Relaxed structures: KSb2

In KSb2, every K atom was replaced by Na, Rb or Cs. Each began in the structure of KSb2, and the atoms and the lattice relaxed within its symmetry.

NaSb2 (Fd-3m), relaxed in PBEsol (VASP):
{"group": "Fd-3m", "origin": 2, "cell": {"a": 8.94}, "sites": [["Na", "8b", 0.125, 0.125, 0.625], ["Sb", "16c", 0, 0, 0]]}

RbSb2 (Fd-3m), unstable to distortion according to a learned potential, relaxed in PBEsol (VASP):
{"group": "Fd-3m", "origin": 2, "cell": {"a": 9.195}, "sites": [["Rb", "8b", 0.125, 0.125, 0.625], ["Sb", "16c", 0, 0, 0]]}

CsSb2 (Fd-3m), unstable to distortion according to a learned potential, relaxed in r2SCAN (VASP):
{"group": "Fd-3m", "origin": 2, "cell": {"a": 9.473}, "sites": [["Cs", "8b", 0.125, 0.125, 0.625], ["Sb", "16c", 0, 0, 0]]}

RbSb2 (Fd-3m), held on the lattice of KSb2, relaxed in PBEsol (VASP):
{"group": "Fd-3m", "origin": 2, "cell": {"a": 9.104}, "sites": [["Rb", "8b", 0.125, 0.125, 0.625], ["Sb", "16c", 0, 0, 0]]}
